Relaxed structures: Sc3In2N5

In Sc3In2N5, one Sc atom in 9 (site 1 of 2) was replaced by Ti, Hf or Pb. All runs used one cell of 30 atoms, in which the atoms and the lattice relaxed.

Ti substituting for Sc (site 1 of 2) in Sc3In2N5 (C2/m), 1 in 9, relaxed in PBEsol (VASP):
30
Lattice="5.2842 -4.8214 -0.0095 5.2842 4.8214 -0.0095 -3.8554 0 6.8513" pbc="T T T"
N 10.562 0 -0.017
Sc 3.84 -3.221 0.665
Sc 3.88 0 0.652
Sc 3.84 3.221 0.665
N 7.714 0 1.241
N 2.475 -1.605 1.336
N 2.475 1.605 1.336
In 6.258 -1.611 2.025
In 0.985 0 2.031
In 6.258 1.611 2.025
N 4.74 -3.218 2.731
N 4.745 0 2.725
N 4.74 3.218 2.731
Sc 3.355 -1.597 3.421
Sc -1.93 0 3.441
Sc 3.355 1.597 3.421
N 1.972 -3.211 4.104
N 1.972 3.211 4.104
N 2.009 0 4.196
In 0.45 -1.606 4.803
In 5.751 0 4.789
In 0.45 1.606 4.803
N 4.194 -1.547 5.531
N -1.045 0 5.502
N 4.194 1.547 5.531
Ti 2.9 0 6.146
Sc 2.857 -3.201 6.17
Sc 2.857 3.201 6.17
N 1.459 -1.572 6.817
N 1.459 1.572 6.817

Hf substituting for Sc (site 1 of 2) in Sc3In2N5 (C2/m), 1 in 9, relaxed in PBEsol (VASP):
30
Lattice="5.3105 -4.8413 -0.0118 5.3105 4.8413 -0.0118 -3.8775 0 6.881" pbc="T T T"
N 0.001 0 0.001
Sc 3.887 -3.223 0.671
Sc 3.862 0 0.675
Sc 3.887 3.223 0.671
N 2.484 -1.614 1.342
N 7.774 0 1.279
N 2.484 1.614 1.342
In 6.29 -1.624 2.049
In 0.987 0 2.046
In 6.29 1.624 2.049
N 4.76 -3.232 2.735
N 4.766 0 2.734
N 4.76 3.232 2.735
Sc 3.371 -1.618 3.411
Sc -1.941 0 3.445
Sc 3.371 1.618 3.411
N 1.981 -3.223 4.121
N 1.981 3.223 4.121
N 1.998 0 4.163
In 0.429 -1.623 4.819
In 5.787 0 4.801
In 0.429 1.623 4.819
N 4.243 -1.587 5.536
N -1.05 0 5.527
N 4.243 1.587 5.536
Sc 2.872 -3.241 6.193
Hf 2.875 0 6.19
Sc 2.872 3.241 6.193
N 1.45 -1.591 6.855
N 1.45 1.591 6.855

Pb substituting for Sc (site 1 of 2) in Sc3In2N5 (C2/m), 1 in 9, spin-polarized, relaxed in PBEsol (VASP):
30
Lattice="5.3372 -4.8922 -0.0006 5.3372 4.8922 -0.0006 -3.8823 0 6.9425" pbc="T T T"
N 5.276 -1.737 0.052
N 5.276 1.737 0.052
Sc 3.886 -3.256 0.707
Sc 3.855 0 0.711
Sc 3.886 3.256 0.707
N 2.505 -1.637 1.334
N 2.505 1.637 1.334
N 7.879 0 1.484
In 0.961 0 2.017
In 6.325 -1.65 2.104
In 6.325 1.65 2.104
N 4.771 -3.257 2.766
N 4.787 0 2.767
N 4.771 3.257 2.766
Sc 3.404 -1.649 3.455
Sc -1.924 0 3.482
Sc 3.404 1.649 3.455
N 1.912 0 4.041
N 2.022 -3.248 4.182
N 2.022 3.248 4.182
In 0.471 -1.617 4.854
In 5.827 0 4.861
In 0.471 1.617 4.854
N 4.368 -1.702 5.534
N 4.368 1.702 5.534
N -1.044 0 5.619
Sc 2.912 -3.281 6.245
Sc 2.912 3.281 6.245
Pb 2.9 0 6.273
N 6.79 0 6.927
